Relaxed structures: NiSi

Hydrostatic pressure was applied to NiSi. The atoms and the lattice relaxed at each pressure.

NiSi (Pnma), at 2.5 GPa, relaxed in PBEsol (VASP):
{"group": "Pnma", "cell": {"a": 5.093, "b": 3.345, "c": 5.47}, "sites": [["Ni", "4c", 0.0101, 0.25, 0.814], ["Si", "4c", 0.1781, 0.25, 0.4124]]}

NiSi (Pnma), at 5 GPa, relaxed in PBEsol (VASP):
{"group": "Pnma", "cell": {"a": 5.07, "b": 3.34, "c": 5.435}, "sites": [["Ni", "4c", 0.0107, 0.25, 0.8147], ["Si", "4c", 0.1774, 0.25, 0.4116]]}

NiSi (Pnma), at 10 GPa, relaxed in PBEsol (VASP):
{"group": "Pnma", "cell": {"a": 5.025, "b": 3.33, "c": 5.371}, "sites": [["Ni", "4c", 0.0119, 0.25, 0.8159], ["Si", "4c", 0.176, 0.25, 0.4098]]}
